Crystal record: La5TlSe2S2 (Cm)

This crystal was modelled from La5InSe4 (I4/m) by replacing In by Tl, then replacing 50% of the Se by S in an ordered pattern.

r2SCAN: meta-GGA DFT (VASP), gave the structure
PBEsol: plane-wave DFT (VASP), relaxed for itself
PET-MAD-S 1.6: machine-learned potential, relaxed for itself
SOGGA: plane-wave DFT (VASP), relaxed for itself

Computing times, on virtual CPUs of a shared Intel Xeon server
Method | k-points | One run
r2SCAN (VASP) | 6×6×6 | 4.1 min on 16 CPUs
PBEsol (VASP) | 6×6×6 | 3.3 min on 8 CPUs
SOGGA (VASP) | 6×6×6 | 3.2 min on 8 CPUs
PET-MAD-S 1.6 | n/a | under 1 s on 1 CPU
One run is the wall time to compute the 10-atom cell from scratch, at fixed geometry with those k-points, plus any analysis of its bands, orbitals and charges, which differs between methods.

The formation energy's elemental references include the S8 molecule. SOGGA is a GGA for solids, which keeps the gradient expansion to second order. The density of states is a broadened average over interpolated bands, and can be 20% or more from the value at the Fermi level itself.

Formation energy (eV/atom): r2SCAN gives −1.970, PBEsol gives −1.744, PET-MAD-S 1.6 gives −1.961, SOGGA gives −1.719
Volume per atom (Å³): r2SCAN gives 28.72, PBEsol gives 27.42, PET-MAD-S 1.6 gives 28.33, SOGGA gives 27.06
Bulk modulus (GPa): PET-MAD-S 1.6 gives 77
Density of states within 0.4 eV of E_F (states/eV per atom): r2SCAN gives 0.46, PBEsol gives 0.51, SOGGA gives 0.49

It has no band gap in r2SCAN, and the states at the Fermi level are mainly La d and La f.

At 0 K, PET-MAD-S 1.6 finds no imaginary vibration in a supercell of 80 atoms. Its r2SCAN energy of mixing from La5TlSe4 and La5TlS4 in the I4/m structure is +6 meV/atom.

The crystal is monoclinic (Cm). Its primitive cell in extended XYZ format, in Å:
10
Lattice="-6.8476 -3.0582 -0.0021 6.8476 -3.0582 0.0021 0.0021 3.0582 6.858" pbc="T T T"
S 4.076 0 5.507
S 1.375 -3.058 4.078
Se -4.087 -3.058 1.361
Se -1.332 0 2.754
Tl -0.03 -3.058 0.012
La -0.027 -3.058 6.784
La 1.442 0 4.088
La -1.361 -3.058 2.883
La -2.843 0 5.433
La 2.797 -3.058 1.39